Relaxed structures: MgZnF4

Films of MgZnF4 were cut with (010) or (100) faces. Each has the bulk's composition, and bare surfaces. Indices refer to the conventional cell of the ordered crystal (Cmmm). On the tetragonal axes of the simpler crystal in which Mg and Zn aren't told apart, (010) is of the type {110} and (100) is of the type {110}. The in-plane lattice was held at the bulk's, and all atoms relaxed.

The (010) surface of MgZnF4 (Cmmm), 13.5 Å film, relaxed in PBE (VASP):
24
Lattice="3.1341 0 0 0 6.7022 0 0 0 25.7906" pbc="T T F"
F 0 0 6.451
Zn 1.567 0 7.625
F 1.567 2.133 7.733
F 1.567 4.569 7.733
Mg 0 3.351 7.994
F 0 0 9.115
F 0 3.351 9.938
Mg 0 0 11.096
F 1.567 1.294 11.182
F 1.567 5.408 11.182
Zn 1.567 3.351 11.324
F 0 3.351 12.647
F 0 0 13.144
Zn 1.567 0 14.467
F 1.567 2.057 14.609
F 1.567 4.645 14.609
Mg 0 3.351 14.694
F 0 0 15.852
F 0 3.351 16.676
Mg 0 0 17.796
F 1.567 1.218 18.058
F 1.567 5.484 18.058
Zn 1.567 3.351 18.166
F 0 3.351 19.34
